Relaxed structures: TiCuAl2

A uniaxial stress strained TiCuAl2 along [010]. Positive strain is tensile. Indices refer to the conventional cell of the ordered crystal (Imm2). On the hexagonal axes of the simpler crystal in which Ti and Cu aren't told apart, [010] is of the type <0001>. The atoms and the rest of the lattice relaxed, so that the only stress is the imposed one.

TiCuAl2 (Imm2), +1.5% uniaxial strain along [010], relaxed in PBE (Quantum ESPRESSO) (doubtful):
{"group": "Imm2", "cell": {"a": 2.733, "b": 9.002, "c": 4.944}, "sites": [["Al", "4d", 0, 0.2623, 0.3223], ["Cu", "2a", 0, 0, 0.6732], ["Ti", "2b", 0, 0.5, 0.6823]]}

TiCuAl2 (Imm2), +3% uniaxial strain along [010], relaxed in PBE (Quantum ESPRESSO) (doubtful):
{"group": "Imm2", "cell": {"a": 2.726, "b": 9.135, "c": 4.914}, "sites": [["Al", "4d", 0, 0.2633, 0.6811], ["Cu", "2a", 0, 0, 0.3231], ["Ti", "2b", 0, 0.5, 0.3147]]}

TiCuAl2 (Imm2), +4.5% uniaxial strain along [010], relaxed in PBE (Quantum ESPRESSO) (doubtful):
{"group": "Imm2", "cell": {"a": 2.722, "b": 9.268, "c": 4.894}, "sites": [["Al", "4d", 0, 0.2646, 0.685], ["Cu", "2a", 0, 0, 0.3187], ["Ti", "2b", 0, 0.5, 0.3114]]}

TiCuAl2 (Imm2), +4.5% uniaxial strain along [010], other dimensions held, relaxed in PBE (Quantum ESPRESSO) (doubtful):
{"group": "Imm2", "cell": {"a": 2.739, "b": 9.268, "c": 4.967}, "sites": [["Al", "4d", 0, 0.2637, 0.6823], ["Cu", "2a", 0, 0, 0.3211], ["Ti", "2b", 0, 0.5, 0.3144]]}
